Relaxed structures: AlCu3

The outermost plane of Al on both faces of a (111) film of AlCu3 was replaced by Fe, In or Sb. The film has 16 atoms in its cell. They relaxed, at the in-plane lattice that an earlier step gave it.

A (111) film of AlCu3, about 8 Å thick, relaxed in PBE (GPAW):
16
Lattice="5.2302 0 0 -2.6151 4.5295 0 0 0 19.4059" pbc="T T F"
Al 1.308 3.775 6.418
Cu -0.004 1.512 6.518
Cu 2.62 1.512 6.518
Cu -1.308 3.769 6.518
Al 1.308 0.755 8.609
Cu 3.923 0.755 8.652
Cu 0 3.02 8.652
Cu 2.615 3.02 8.652
Cu 0 0 10.754
Cu 2.615 0 10.754
Al -1.308 2.265 10.797
Cu 1.308 2.265 10.754
Cu 0.004 1.507 12.888
Cu 2.611 1.507 12.888
Cu -1.308 3.78 12.888
Al 1.308 3.775 12.987

A (111) film of AlCu3, about 8 Å thick, with Fe for the outermost Al, spin-polarized, relaxed in PBE (GPAW):
16
Lattice="5.2302 0 0 -2.6151 4.5295 0 0 0 19.569" pbc="T T F"
Cu -0.011 1.516 6.63
Cu 2.626 1.516 6.63
Cu -1.308 3.762 6.63
Fe 1.308 3.775 6.641
Al 1.308 0.755 8.695
Cu 3.923 0.752 8.734
Cu 0.003 3.021 8.734
Cu 2.613 3.021 8.734
Cu 1.308 2.268 10.835
Cu 0.003 4.528 10.835
Cu 2.613 4.528 10.835
Al -1.308 2.265 10.874
Cu 0.011 1.504 12.939
Cu 2.605 1.504 12.939
Cu -1.308 3.787 12.939
Fe 1.308 3.775 12.928

A (111) film of AlCu3, about 8 Å thick, with In for the outermost Al, relaxed in PBE (GPAW):
16
Lattice="5.2302 0 0 -2.6151 4.5295 0 0 0 19.569" pbc="T T F"
In 1.308 3.775 5.948
Cu -0.007 1.514 6.636
Cu 2.623 1.514 6.636
Cu -1.308 3.766 6.636
Cu 3.923 0.746 8.734
Al 1.308 0.755 8.711
Cu 0.008 3.024 8.734
Cu 2.607 3.024 8.734
Cu 1.308 2.274 10.835
Cu 0.008 4.525 10.835
Cu 2.607 4.525 10.835
Al -1.308 2.265 10.858
Cu 0.007 1.506 12.933
Cu 2.608 1.506 12.933
Cu -1.308 3.783 12.933
In 1.308 3.775 13.621

A (111) film of AlCu3, about 8 Å thick, with Sb for the outermost Al, relaxed in PBE (GPAW):
16
Lattice="5.2302 0 0 -2.6151 4.5295 0 0 0 19.569" pbc="T T F"
Sb 1.308 3.775 5.947
Cu 0.003 1.508 6.674
Cu 2.612 1.508 6.674
Cu -1.308 3.778 6.674
Cu 3.923 0.727 8.708
Cu 0.024 3.034 8.708
Cu 2.591 3.034 8.708
Al 1.308 0.755 8.801
Al -1.308 2.265 10.768
Cu 1.308 2.293 10.861
Cu 0.024 4.515 10.861
Cu 2.591 4.515 10.861
Cu -0.003 1.512 12.895
Cu 2.618 1.512 12.895
Cu -1.308 3.771 12.895
Sb 1.308 3.775 13.622
